Tetragonal CeLi2P2 from first principles

This crystal was built from CeRh2P2 (P4/nmm) by replacing Rh by Li.

Structure relaxed by PBEsol in the program VASP. Relaxed separately: the machine-learned potential MACE-MPA-0.

Computing times, on virtual CPUs of a shared server
Method | k-points | One run
PBEsol (VASP) | 8×8×3 | 4 min on 2 CPUs
MACE-MPA-0 | n/a | under 1 s on 1 CPU
One run is the wall time to compute the 10-atom cell from scratch, at fixed geometry with those k-points, plus any analysis of its bands, orbitals and charges, which differs between methods.

A machine-learned potential finds that this structure, once disturbed, distorts and gains at least 18 meV per atom. The density of states is a broadened average over interpolated bands, and can be 20% or more from the value at the Fermi level itself. The formation energy's elemental references include orthorhombic P. The spins were started parallel, and another order may lie lower.

{"space_group": "P4/nmm (No. 129, origin choice 1)", "abc_angstrom": [4.111, 4.111, 9.757], "angles": [90, 90, 90], "sites": [["P", "2c", 0.5, 0, 0.1511], ["P", "2b", 0, 0, 0.5], ["Li", "2c", 0.5, 0, 0.3861], ["Li", "2a", 0, 0, 0], ["Ce", "2c", 0, 0.5, 0.2725]]}

Property | PBEsol | MACE-MPA-0
Formation energy (eV/atom) | −0.861 | −0.894
Spin moment per atom (μB) | 0.18 | n/a
Volume per atom (Å³) | 16.49 | 17.13
Bulk modulus (GPa) | n/a | 51
Density of states at E_F (states/eV per atom) | 1.41 | n/a

It has no band gap in PBEsol, and the states at the Fermi level are mainly Ce f.

At 0 K, MACE-MPA-0 finds no imaginary vibration in a supercell of 40 atoms.